Orthorhombic K2CoAs2 from first principles

The starting structure is that of K2NiAs2 (Cmcm), with Ni replaced by Co.

VASP relaxed the atoms and the lattice in PBE, with PBE PAW potentials (K_sv, Co, As), a 520 eV cutoff, Gaussian smearing of 0.1 eV and 4×4×5 k-points along the computed cell's own vectors. The spins are collinear and spin–orbit coupling is left out, so no moment has an orbital part. An atom's moment is the part within a sphere round it, so the atoms' moments needn't add up to the cell's. In a test, such moments on V to Ni lay typically 0.2 to 0.4 μB from measured ordered moments. In a test, a search of spin orders like the one below ended with antiparallel spins for three in four known antiferromagnets, and with parallel ones for seven in eight ferromagnets.

Computing times, on virtual CPUs of a shared Intel Xeon server
Method | k-points | Work | Runs | Total CPU time
PBE (VASP) | 4×4×5 | 1 cell of 10 atoms, relaxed | 7 | 4.3 h
A total includes any relaxation, mostly from another method's geometry, and further runs for band edges, spin states, other properties or references, whose cells and meshes can differ.

The PBE formation energy is against the pure elements, each relaxed by the same method, and has no fitted corrections. In a test on known compounds, such values lay typically 0.05 eV per atom from measured enthalpies, and over 0.18 in one case of ten. It doesn't show whether the crystal is stable against other compounds.

The crystal is orthorhombic, Cmcm (No. 63), with a = 6.701 Å, b = 14.805 Å, c = 5.528 Å. These and the sites are of the conventional cell, and the computed one has 10 atoms.

Element | Site | Position | Spin moment in PBE (μB)
K | 4c | 0, 0.2116, 3/4 | 0.00
K | 4c | 0, 0.4173, 1/4 | 0.00
Co | 4a | 0, 0, 0 | 1.09
As | 8g | 0.1843, 0.1017, 1/4 | −0.01

Property | Method and value
Net spin moment of the 10-atom cell | PBE gives 2.06 μB
Formation energy | PBE gives −0.312 eV/atom
Volume | PBE gives 27.42 Å³ per atom

In PBE the state given has parallel spins, and no gap or one of under 0.1 eV. Its spins started with sizes of 2.5 μB on Co. The crystal was first relaxed from a start with parallel spins, and two other patterns of signs were then tried at that geometry. The first state is the one given. The nearest other had antiparallel spins that cancel, and lay 2 meV per atom of Co above it. So small a difference leaves the true order open. The relaxation kept the symmetry of the atoms and their starting spins. Any distortions of under 0.02 Å were then averaged out.